Relaxed structures: CuAlO2

A uniaxial stress strained CuAlO2 along [0001]. Positive strain is tensile. The atoms and the rest of the lattice relaxed, so that the only stress is the imposed one.

CuAlO2 (P63/mmc), -1.5% uniaxial strain along [0001], relaxed in PBEsol (Quantum ESPRESSO) (doubtful):
{"group": "P6_3/mmc", "cell": {"a": 2.862, "c": 11.116}, "sites": [["Al", "2a", 0, 0, 0], ["Cu", "2c", "1/3", "2/3", 0.25], ["O", "4f", "1/3", "2/3", 0.0852]]}

CuAlO2 (P63/mmc), -3% uniaxial strain along [0001], relaxed in PBEsol (Quantum ESPRESSO) (doubtful):
{"group": "P6_3/mmc", "cell": {"a": 2.876, "c": 10.947}, "sites": [["Al", "2a", 0, 0, 0], ["Cu", "2c", "1/3", "2/3", 0.25], ["O", "4f", "1/3", "2/3", 0.0847]]}

CuAlO2 (P63/mmc), -4.5% uniaxial strain along [0001], relaxed in PBEsol (Quantum ESPRESSO) (doubtful):
{"group": "P6_3/mmc", "cell": {"a": 2.892, "c": 10.777}, "sites": [["Al", "2a", 0, 0, 0], ["Cu", "2c", "1/3", "2/3", 0.25], ["O", "4f", "1/3", "2/3", 0.0839]]}

CuAlO2 (P63/mmc), -4.5% uniaxial strain along [0001], other dimensions held, relaxed in PBEsol (Quantum ESPRESSO) (doubtful):
{"group": "P6_3/mmc", "cell": {"a": 2.849, "c": 10.777}, "sites": [["Al", "2a", 0, 0, 0], ["Cu", "2c", "1/3", "2/3", 0.25], ["O", "4f", "1/3", "2/3", 0.0845]]}
